Relaxed structures: Pb4SnS5

Films of Pb4SnS5 with (100) faces were cut to different thicknesses. Each has the bulk's composition, and bare surfaces. Indices refer to the conventional cell of the ordered crystal (I4/mmm). On the cubic axes of the simpler crystal in which Sn and Pb aren't told apart, (100) is of the type {110}. The in-plane lattice was held at the bulk's, and all atoms relaxed.

Pb4SnS5 (I4/mmm), relaxed in PBE:
{"group": "I4/mmm", "cell": {"a": 4.224, "c": 29.916}, "sites": [["Pb", "4e", 0, 0, 0.1998], ["Pb", "4e", 0, 0, 0.4009], ["S", "2b", 0, 0, 0.5], ["S", "4e", 0, 0, 0.0979], ["S", "4e", 0, 0, 0.2997], ["Sn", "2a", 0, 0, 0]]}

The (100) surface of Pb4SnS5 (I4/mmm), 4.2 Å film, relaxed in PBE:
20
Lattice="29.9162 0 0 0 4.2242 0 0 0 15.1145" pbc="T T F"
Pb 2.986 2.112 6.477
Pb 26.931 2.112 6.477
Pb 9.01 2.112 6.575
Sn 14.958 2.112 6.593
Pb 20.907 2.112 6.575
S 5.982 2.112 6.816
S 23.934 2.112 6.816
S 0 2.112 6.885
S 12.016 2.112 6.92
S 17.9 2.112 6.92
S 2.942 0 8.195
S 14.958 0 8.229
S 26.975 0 8.195
S 8.976 0 8.298
S 20.94 0 8.298
Sn 0 0 8.521
Pb 5.949 0 8.54
Pb 23.968 0 8.54
Pb 11.972 0 8.637
Pb 17.944 0 8.637

The (100) surface of Pb4SnS5 (I4/mmm), 6.3 Å film, relaxed in PBE:
30
Lattice="29.9162 0 0 0 4.2242 0 0 0 17.229" pbc="T T F"
Pb 3.27 2.112 6.6
S 5.868 2.112 6.614
Pb 9.386 2.112 6.563
S 12.076 2.112 6.562
S 17.84 2.112 6.562
Pb 20.53 2.112 6.563
S 24.049 2.112 6.614
Pb 26.646 2.112 6.6
Sn 14.958 2.112 6.66
S 0 2.112 6.941
Sn 0 0 8.614
S 2.932 0 8.614
Pb 6.07 0 8.614
S 9.096 0 8.614
Pb 12.048 0 8.614
S 14.958 0 8.614
Pb 17.869 0 8.614
S 20.82 0 8.614
Pb 23.847 0 8.614
S 26.984 0 8.614
S 0 2.112 10.288
Pb 3.27 2.112 10.629
S 5.868 2.112 10.615
Sn 14.958 2.112 10.569
S 24.049 2.112 10.615
Pb 26.646 2.112 10.629
Pb 9.386 2.112 10.666
S 12.076 2.112 10.667
S 17.84 2.112 10.667
Pb 20.53 2.112 10.666

The (100) surface of Pb4SnS5 (I4/mmm), 8.5 Å film, relaxed in PBE:
40
Lattice="29.9162 0 0 0 4.2242 0 0 0 19.3434" pbc="T T F"
Pb 3.058 2.112 6.368
Sn 14.958 2.112 6.421
Pb 26.858 2.112 6.368
Pb 9.077 2.112 6.469
Pb 20.839 2.112 6.469
S 5.991 2.112 6.598
S 23.926 2.112 6.598
S 0 2.112 6.677
S 12.021 2.112 6.709
S 17.895 2.112 6.709
S 2.96 0 8.118
S 14.958 0 8.074
S 26.957 0 8.118
S 8.999 0 8.223
S 20.918 0 8.223
Sn 0 0 8.314
Pb 5.987 0 8.37
Pb 23.93 0 8.37
Pb 12.03 0 8.485
Pb 17.886 0 8.485
Pb 2.928 2.112 10.859
Pb 26.988 2.112 10.859
Pb 8.972 2.112 10.974
Sn 14.958 2.112 11.029
Pb 20.945 2.112 10.974
S 5.96 2.112 11.121
S 23.957 2.112 11.121
S 11.999 2.112 11.226
S 17.918 2.112 11.226
S 0 2.112 11.269
S 2.937 0 12.635
S 26.98 0 12.635
S 8.968 0 12.745
S 14.958 0 12.666
S 20.949 0 12.745
Sn 0 0 12.922
Pb 5.881 0 12.875
Pb 24.035 0 12.875
Pb 11.9 0 12.976
Pb 18.016 0 12.976
